Trigonal In2GaAl2N5 from first principles

The starting structure is that of InN (F-43m), with 1/5 of the In replaced by Ga and 2/5 of the In replaced by Al in one ordered arrangement.

Method
Structure relaxed by PBEsol in the program VASP. Also run on that structure: mBJ (VASP). Relaxed separately: the machine-learned potential PET-OMAD-S+D3(BJ).

Computing times, on virtual CPUs of a shared server
Method | k-points | One run
PBEsol (VASP) | 9×9×9 | 5.5 min on 2 CPUs
mBJ (VASP) | 9×9×9 | 9.4 min on 2 CPUs
PET-OMAD-S+D3(BJ) | n/a | under 1 s on 1 CPU
One run is the wall time to compute the 10-atom cell from scratch, at fixed geometry with those k-points, plus any analysis of its bands, orbitals and charges, which differs between methods.

Properties
Band gap (eV): PBEsol gives 0.71, mBJ gives 1.69
Formation energy (eV/atom): PBEsol gives −0.636, PET-OMAD-S+D3(BJ) gives −0.685
Volume per atom (Å³): PBEsol gives 12.58, PET-OMAD-S+D3(BJ) gives 12.37
Bulk modulus (GPa): PET-OMAD-S+D3(BJ) gives 169
Harmonic-mean electron mass (m_e): PBEsol gives 0.127, mBJ gives 0.224
Harmonic-mean hole mass (m_e): PBEsol gives 0.44, mBJ gives 0.70

In PBEsol the gap is direct; the valence edge is mainly N p.

Stability
At 0 K, PET-OMAD-S+D3(BJ) finds no imaginary vibration in a supercell of 40 atoms.

Structure
data_In2GaAl2N5
_symmetry_space_group_name_H-M 'R3m'
_symmetry_Int_Tables_number 160
_cell_length_a 3.277
_cell_length_b 3.277
_cell_length_c 40.595
_cell_angle_alpha 90
_cell_angle_beta 90
_cell_angle_gamma 120
loop_
_atom_site_label
_atom_site_fract_x
_atom_site_fract_y
_atom_site_fract_z
N1 0 0 0.9537
N2 0 0 0.5448
N3 0 0 0.1514
N4 0 0 0.7553
N5 0 0 0.3465
Al1 0 0 0.9996
Al2 0 0 0.1978
Ga1 0 0 0.8024
In1 0 0 0.5984
In2 0 0 0.4002

Al has 4 N at 1.86 to 1.97 Å; In has 4 N at 2.09 to 2.18 Å; Ga has 4 N at 1.91 to 2.00 Å.